Relaxed structures: Sn2GeS3Se3

In Sn2GeS3Se3, every Ge atom was replaced by Si, Ti or Hf. Each began in the structure of Sn2GeS3Se3, and the atoms and the lattice relaxed within its symmetry.

Sn2GeS3Se3 (P3m1), relaxed in r2SCAN+D3(BJ)-ATM (our DFT code):
{"group": "P3m1", "cell": {"a": 3.669, "c": 18.4}, "sites": [["Ge", "1a", 0, 0, 0.3306], ["S", "1c", "2/3", "1/3", 0.2583], ["S", "1c", "2/3", "1/3", 0.5808], ["S", "1c", "2/3", "1/3", 0.9213], ["Se", "1b", "1/3", "2/3", 0.089], ["Se", "1b", "1/3", "2/3", 0.4096], ["Se", "1b", "1/3", "2/3", 0.7485], ["Sn", "1a", 0, 0, 0.0012], ["Sn", "1a", 0, 0, 0.6607]]}

Sn2SiS3Se3 (P3m1), relaxed in rVV10 (our DFT code):
{"group": "P3m1", "cell": {"a": 3.703, "c": 18.055}, "sites": [["S", "1c", "2/3", "1/3", 0.261], ["S", "1c", "2/3", "1/3", 0.5748], ["S", "1c", "2/3", "1/3", 0.9181], ["Se", "1b", "1/3", "2/3", 0.0944], ["Se", "1b", "1/3", "2/3", 0.4085], ["Se", "1b", "1/3", "2/3", 0.7511], ["Si", "1a", 0, 0, 0.3311], ["Sn", "1a", 0, 0, 0.0021], ["Sn", "1a", 0, 0, 0.6588]]}

Sn2SiS3Se3 (P3m1), relaxed in LDA (VASP):
{"group": "P3m1", "cell": {"a": 3.596, "c": 17.655}, "sites": [["S", "1c", "2/3", "1/3", 0.2601], ["S", "1c", "2/3", "1/3", 0.5745], ["S", "1c", "2/3", "1/3", 0.9179], ["Se", "1b", "1/3", "2/3", 0.0952], ["Se", "1b", "1/3", "2/3", 0.4085], ["Se", "1b", "1/3", "2/3", 0.7518], ["Si", "1a", 0, 0, 0.3305], ["Sn", "1a", 0, 0, 0.0025], ["Sn", "1a", 0, 0, 0.659]]}

Sn2SiS3Se3 (P3m1), relaxed in r2SCAN+D3(BJ)-ATM (our DFT code):
{"group": "P3m1", "cell": {"a": 3.625, "c": 18.43}, "sites": [["S", "1c", "2/3", "1/3", 0.2634], ["S", "1c", "2/3", "1/3", 0.5792], ["S", "1c", "2/3", "1/3", 0.9213], ["Se", "1b", "1/3", "2/3", 0.0903], ["Se", "1b", "1/3", "2/3", 0.4053], ["Se", "1b", "1/3", "2/3", 0.7482], ["Si", "1a", 0, 0, 0.3308], ["Sn", "1a", 0, 0, 0.0018], ["Sn", "1a", 0, 0, 0.6597]]}

Sn2SiS3Se3 (P3m1), relaxed in HSE06+D3(BJ) (our DFT code):
{"group": "P3m1", "cell": {"a": 3.579, "c": 17.547}, "sites": [["S", "1c", "2/3", "1/3", 0.2607], ["S", "1c", "2/3", "1/3", 0.5754], ["S", "1c", "2/3", "1/3", 0.9173], ["Se", "1b", "1/3", "2/3", 0.0942], ["Se", "1b", "1/3", "2/3", 0.4083], ["Se", "1b", "1/3", "2/3", 0.7522], ["Si", "1a", 0, 0, 0.3307], ["Sn", "1a", 0, 0, 0.0016], ["Sn", "1a", 0, 0, 0.6596]]}

Sn2TiS3Se3 (P3m1), relaxed in LDA (VASP):
{"group": "P3m1", "cell": {"a": 3.625, "c": 17.372}, "sites": [["S", "1c", "2/3", "1/3", 0.259], ["S", "1c", "2/3", "1/3", 0.5723], ["S", "1c", "2/3", "1/3", 0.9163], ["Se", "1b", "1/3", "2/3", 0.0954], ["Se", "1b", "1/3", "2/3", 0.4167], ["Se", "1b", "1/3", "2/3", 0.7515], ["Sn", "1a", 0, 0, 0.0017], ["Sn", "1a", 0, 0, 0.6576], ["Ti", "1a", 0, 0, 0.3294]]}

Sn2TiS3Se3 (P3m1), relaxed in r2SCAN+D3(BJ)-ATM (our DFT code):
{"group": "P3m1", "cell": {"a": 3.669, "c": 18.236}, "sites": [["S", "1c", "2/3", "1/3", 0.2602], ["S", "1c", "2/3", "1/3", 0.5789], ["S", "1c", "2/3", "1/3", 0.9213], ["Se", "1b", "1/3", "2/3", 0.0905], ["Se", "1b", "1/3", "2/3", 0.4115], ["Se", "1b", "1/3", "2/3", 0.7481], ["Sn", "1a", 0, 0, 0.0018], ["Sn", "1a", 0, 0, 0.6594], ["Ti", "1a", 0, 0, 0.3284]]}

Sn2TiS3Se3 (P3m1), relaxed in HSE06+D3(BJ) (our DFT code):
{"group": "P3m1", "cell": {"a": 3.619, "c": 17.408}, "sites": [["S", "1c", "2/3", "1/3", 0.2567], ["S", "1c", "2/3", "1/3", 0.5755], ["S", "1c", "2/3", "1/3", 0.9173], ["Se", "1b", "1/3", "2/3", 0.0938], ["Se", "1b", "1/3", "2/3", 0.4151], ["Se", "1b", "1/3", "2/3", 0.7521], ["Sn", "1a", 0, 0, 0.0013], ["Sn", "1a", 0, 0, 0.6595], ["Ti", "1a", 0, 0, 0.3287]]}

Sn2HfS3Se3 (P3m1), relaxed in r2SCAN+D3(BJ) (our DFT code):
{"group": "P3m1", "cell": {"a": 3.725, "c": 18.274}, "sites": [["Hf", "1a", 0, 0, 0.3302], ["S", "1c", "2/3", "1/3", 0.2551], ["S", "1c", "2/3", "1/3", 0.5835], ["S", "1c", "2/3", "1/3", 0.9183], ["Se", "1b", "1/3", "2/3", 0.0851], ["Se", "1b", "1/3", "2/3", 0.4171], ["Se", "1b", "1/3", "2/3", 0.7502], ["Sn", "1a", 0, 0, 0.6628], ["Sn", "1a", 0, 0, 0.9977]]}

Sn2HfS3Se3 (P3m1), relaxed in rVV10 (our DFT code):
{"group": "P3m1", "cell": {"a": 3.796, "c": 18.075}, "sites": [["Hf", "1a", 0, 0, 0.3303], ["S", "1c", "2/3", "1/3", 0.2544], ["S", "1c", "2/3", "1/3", 0.581], ["S", "1c", "2/3", "1/3", 0.9143], ["Se", "1b", "1/3", "2/3", 0.0872], ["Se", "1b", "1/3", "2/3", 0.4194], ["Se", "1b", "1/3", "2/3", 0.7538], ["Sn", "1a", 0, 0, 0.6631], ["Sn", "1a", 0, 0, 0.9965]]}

Sn2HfS3Se3 (P3m1), relaxed in LDA (VASP):
{"group": "P3m1", "cell": {"a": 3.682, "c": 17.594}, "sites": [["Hf", "1a", 0, 0, 0.3309], ["S", "1c", "2/3", "1/3", 0.2536], ["S", "1c", "2/3", "1/3", 0.5796], ["S", "1c", "2/3", "1/3", 0.9134], ["Se", "1b", "1/3", "2/3", 0.088], ["Se", "1b", "1/3", "2/3", 0.4211], ["Se", "1b", "1/3", "2/3", 0.7542], ["Sn", "1a", 0, 0, 0.6627], ["Sn", "1a", 0, 0, 0.9966]]}

Sn2HfS3Se3 (P3m1), relaxed in r2SCAN+D3(BJ)-ATM (our DFT code):
{"group": "P3m1", "cell": {"a": 3.728, "c": 18.412}, "sites": [["Hf", "1a", 0, 0, 0.3302], ["S", "1c", "2/3", "1/3", 0.2557], ["S", "1c", "2/3", "1/3", 0.584], ["S", "1c", "2/3", "1/3", 0.9191], ["Se", "1b", "1/3", "2/3", 0.0845], ["Se", "1b", "1/3", "2/3", 0.4165], ["Se", "1b", "1/3", "2/3", 0.7494], ["Sn", "1a", 0, 0, 0.6627], ["Sn", "1a", 0, 0, 0.9978]]}

Sn2HfS3Se3 (P3m1), relaxed in HSE06+D3(BJ) (our DFT code):
{"group": "P3m1", "cell": {"a": 3.685, "c": 17.558}, "sites": [["Hf", "1a", 0, 0, 0.3302], ["S", "1c", "2/3", "1/3", 0.2513], ["S", "1c", "2/3", "1/3", 0.5811], ["S", "1c", "2/3", "1/3", 0.9153], ["Se", "1b", "1/3", "2/3", 0.0876], ["Se", "1b", "1/3", "2/3", 0.4211], ["Se", "1b", "1/3", "2/3", 0.7533], ["Sn", "1a", 0, 0, 0.6629], ["Sn", "1a", 0, 0, 0.9973]]}

Sn2SiS3Se3 (P3m1), held on the lattice of Sn2GeS3Se3, relaxed in r2SCAN+D3(BJ) (our DFT code):
{"group": "P3m1", "cell": {"a": 3.666, "c": 18.252}, "sites": [["S", "1c", "2/3", "1/3", 0.2634], ["S", "1c", "2/3", "1/3", 0.5789], ["S", "1c", "2/3", "1/3", 0.9213], ["Se", "1b", "1/3", "2/3", 0.0905], ["Se", "1b", "1/3", "2/3", 0.4054], ["Se", "1b", "1/3", "2/3", 0.7481], ["Si", "1a", 0, 0, 0.3309], ["Sn", "1a", 0, 0, 0.0019], ["Sn", "1a", 0, 0, 0.6595]]}

Sn2SiS3Se3 (P3m1), held on the lattice of Sn2GeS3Se3, relaxed in rVV10 (our DFT code):
{"group": "P3m1", "cell": {"a": 3.76, "c": 17.935}, "sites": [["S", "1c", "2/3", "1/3", 0.2613], ["S", "1c", "2/3", "1/3", 0.5747], ["S", "1c", "2/3", "1/3", 0.9188], ["Se", "1b", "1/3", "2/3", 0.0945], ["Se", "1b", "1/3", "2/3", 0.4082], ["Se", "1b", "1/3", "2/3", 0.7504], ["Si", "1a", 0, 0, 0.3312], ["Sn", "1a", 0, 0, 0.0025], ["Sn", "1a", 0, 0, 0.6584]]}

Sn2SiS3Se3 (P3m1), held on the lattice of Sn2GeS3Se3, relaxed in LDA (VASP):
{"group": "P3m1", "cell": {"a": 3.641, "c": 17.534}, "sites": [["S", "1c", "2/3", "1/3", 0.2603], ["S", "1c", "2/3", "1/3", 0.5744], ["S", "1c", "2/3", "1/3", 0.9186], ["Se", "1b", "1/3", "2/3", 0.0955], ["Se", "1b", "1/3", "2/3", 0.4081], ["Se", "1b", "1/3", "2/3", 0.7512], ["Si", "1a", 0, 0, 0.3304], ["Sn", "1a", 0, 0, 0.003], ["Sn", "1a", 0, 0, 0.6587]]}

Sn2SiS3Se3 (P3m1), held on the lattice of Sn2GeS3Se3, relaxed in r2SCAN+D3(BJ)-ATM (our DFT code):
{"group": "P3m1", "cell": {"a": 3.67, "c": 18.4}, "sites": [["S", "1c", "2/3", "1/3", 0.2639], ["S", "1c", "2/3", "1/3", 0.5797], ["S", "1c", "2/3", "1/3", 0.9219], ["Se", "1b", "1/3", "2/3", 0.0897], ["Se", "1b", "1/3", "2/3", 0.4049], ["Se", "1b", "1/3", "2/3", 0.7475], ["Si", "1a", 0, 0, 0.331], ["Sn", "1a", 0, 0, 0.0019], ["Sn", "1a", 0, 0, 0.6596]]}

Sn2SiS3Se3 (P3m1), held on the lattice of Sn2GeS3Se3, relaxed in HSE06+D3(BJ) (our DFT code):
{"group": "P3m1", "cell": {"a": 3.626, "c": 17.491}, "sites": [["S", "1c", "2/3", "1/3", 0.2611], ["S", "1c", "2/3", "1/3", 0.5758], ["S", "1c", "2/3", "1/3", 0.9181], ["Se", "1b", "1/3", "2/3", 0.0938], ["Se", "1b", "1/3", "2/3", 0.4078], ["Se", "1b", "1/3", "2/3", 0.7514], ["Si", "1a", 0, 0, 0.3308], ["Sn", "1a", 0, 0, 0.0018], ["Sn", "1a", 0, 0, 0.6594]]}
